Computed properties of WMoCo6 (P4/mmm)

WMoCo6 was modelled from TaMoCo6 (P4/mmm; itself made from TaCo3 by substitution) by replacing Ta by W.

PBEsol: plane-wave DFT (GPAW), gave the structure
SevenNet-0: machine-learned potential, relaxed for itself
r2SCAN: meta-GGA DFT (VASP), at the PBEsol geometry
PBE: plane-wave DFT (VASP), relaxed for itself

Computing times, on virtual CPUs of a shared server
Method | k-points | One run
PBEsol (GPAW) | 7×7×10 | 3.7 min on 8 CPUs
PBE (VASP) | 7×7×10 | not given
r2SCAN (VASP) | 7×7×10 | not given
SevenNet-0 | n/a | under 1 s on 1 CPU
One run is the wall time to compute the 8-atom cell from scratch, at fixed geometry with those k-points, plus any analysis of its bands, orbitals and charges, which differs between methods.

The density of states is a broadened average over interpolated bands, and can be 20% or more from the value at the Fermi level itself. The spins were started parallel, and another order may lie lower.

data_WMoCo6
_symmetry_space_group_name_H-M 'P4/mmm'
_symmetry_Int_Tables_number 123
_cell_length_a 5.024
_cell_length_b 5.024
_cell_length_c 3.551
_cell_angle_alpha 90
_cell_angle_beta 90
_cell_angle_gamma 90
loop_
_atom_site_label
_atom_site_fract_x
_atom_site_fract_y
_atom_site_fract_z
Co1 0 0.5 0
Co2 0.2491 0.2491 0.5
Mo1 0 0 0
W1 0.5 0.5 0

Property | Method and value
Formation energy (eV/atom) | PBEsol gives −0.070, SevenNet-0 gives −0.119
Spin moment per atom (μB) | PBEsol gives 0.13, r2SCAN gives 0.27, PBE gives 0.21
Volume per atom (Å³) | PBEsol gives 11.21, SevenNet-0 gives 11.62
Bulk modulus (GPa) | SevenNet-0 gives 279
Density of states at E_F (states/eV per atom) | PBEsol gives 0.83, r2SCAN gives 0.40, PBE gives 0.68

It has no band gap in PBEsol, and the states at the Fermi level are mainly Co d. The force field EAM has no result, as it relaxes the crystal to another structure.

At 0 K, SevenNet-0 finds no imaginary vibration in a supercell of 64 atoms.